Relaxed structures: HfTiSi2

The outermost plane of Hf on both faces of a (010) film of HfTiSi2 was replaced by Zr, Nb or Ta. The film has 16 atoms in its cell. They relaxed, at the in-plane lattice that an earlier step gave it.

A (010) film of HfTiSi2, about 10 Å thick (on the ordered crystal's own axes), relaxed in PBE (VASP):
16
Lattice="6.7481 0 0 0 3.719 0 0 0 22.1189" pbc="T T F"
Si 3.211 0 6.393
Hf 1.121 1.86 6.62
Si 3.633 1.86 7.83
Ti 5.605 0 7.898
Ti 2.158 0 9.122
Si 0.303 1.86 9.061
Hf 4.515 1.86 10.364
Si 6.446 0 10.497
Si 3.072 0 11.622
Hf 1.141 1.86 11.755
Ti 5.532 0 12.997
Si 3.677 1.86 13.058
Ti 2.231 0 14.221
Si 0.259 1.86 14.289
Hf 4.495 1.86 15.498
Si 6.585 0 15.726

A (010) film of HfTiSi2, about 10 Å thick (on the ordered crystal's own axes), with Zr for the outermost Hf, spin-polarized, relaxed in PBE (VASP):
16
Lattice="6.7481 0 0 0 3.719 0 0 0 22.3332" pbc="T T F"
Si 3.219 0 6.51
Zr 1.142 1.86 6.7
Si 3.636 1.86 7.948
Ti 5.577 0 8.03
Ti 2.156 0 9.224
Si 0.299 1.86 9.154
Hf 4.518 1.86 10.481
Si 6.445 0 10.602
Si 3.071 0 11.731
Hf 1.144 1.86 11.852
Ti 5.53 0 13.109
Si 3.673 1.86 13.18
Ti 2.203 0 14.303
Si 0.262 1.86 14.385
Zr 4.516 1.86 15.633
Si 6.593 0 15.823

A (010) film of HfTiSi2, about 10 Å thick (on the ordered crystal's own axes), with Nb for the outermost Hf, spin-polarized, relaxed in PBE (VASP):
16
Lattice="6.7481 0 0 0 3.719 0 0 0 22.3332" pbc="T T F"
Si 3.056 0 6.559
Nb 1.198 1.86 6.873
Si 3.663 1.86 7.938
Ti 5.622 0 7.996
Ti 2.159 0 9.221
Si 0.309 1.86 9.185
Hf 4.534 1.86 10.474
Si 6.452 0 10.608
Si 3.078 0 11.725
Hf 1.16 1.86 11.859
Ti 5.533 0 13.112
Si 3.683 1.86 13.148
Ti 2.248 0 14.338
Si 0.289 1.86 14.395
Nb 4.572 1.86 15.46
Si 6.43 0 15.774

A (010) film of HfTiSi2, about 10 Å thick (on the ordered crystal's own axes), with Ta for the outermost Hf, spin-polarized, relaxed in PBE (VASP):
16
Lattice="6.7481 0 0 0 3.719 0 0 0 22.3332" pbc="T T F"
Si 3.052 0 6.526
Ta 1.178 1.86 6.904
Si 3.674 1.86 7.913
Ti 5.662 0 7.967
Ti 2.149 0 9.211
Si 0.302 1.86 9.214
Hf 4.528 1.86 10.459
Si 6.447 0 10.619
Si 3.073 0 11.714
Hf 1.154 1.86 11.874
Ti 5.523 0 13.122
Si 3.676 1.86 13.12
Ti 2.288 0 14.366
Si 0.299 1.86 14.42
Ta 4.552 1.86 15.429
Si 6.426 0 15.808
